AuAg3In4 (P3m1)

This crystal was built from AuCu3In4 (P3m1; itself made from Cu by substitution) by replacing Cu by Pd, then replacing Pd by Ag.

Method
The geometry is from PBEsol (VASP, 450 eV cutoff) under symmetry constraints. Values from the machine-learned potential PET-OMat-S follow a separate relaxation.

Computing times, on virtual CPUs of a shared server
Method | k-points | One run
PBEsol (VASP) | 14×14×2 | 2.2 min on 4 CPUs
rSCAN (VASP) | 14×14×2 | 9.7 min on 8 CPUs
PET-OMat-S | n/a | under 1 s on 1 CPU
One run is the wall time to compute the 8-atom cell from scratch, at fixed geometry with those k-points, plus any analysis of its bands, orbitals and charges, which differs between methods.

A machine-learned potential finds that this structure, once disturbed, distorts and gains at least 8 meV per atom. The density of states is a broadened average over interpolated bands, and can be 20% or more from the value at the Fermi level itself.

Structure
data_AuAg3In4
_symmetry_space_group_name_H-M 'P3m1'
_symmetry_Int_Tables_number 156
_cell_length_a 3.229
_cell_length_b 3.229
_cell_length_c 18.06
_cell_angle_alpha 90
_cell_angle_beta 90
_cell_angle_gamma 120
loop_
_atom_site_label
_atom_site_fract_x
_atom_site_fract_y
_atom_site_fract_z
Ag1 0 0 0.9892
Ag2 0.6667 0.3333 0.3835
Ag3 0.6667 0.3333 0.8722
In1 0.3333 0.6667 0.1125
In2 0 0 0.2575
In3 0 0 0.5079
In4 0 0 0.749
Au1 0.3333 0.6667 0.6282

Properties
Formation energy (eV/atom): PBEsol gives 0.007, PET-OMat-S gives −0.011
Volume per atom (Å³): PBEsol gives 20.38, PET-OMat-S gives 21.67
Density of states at E_F (states/eV per atom): PBEsol gives 0.32

It has no band gap in PBEsol.

Stability
At 0 K, PET-OMat-S finds a vibration that is very soft or unstable.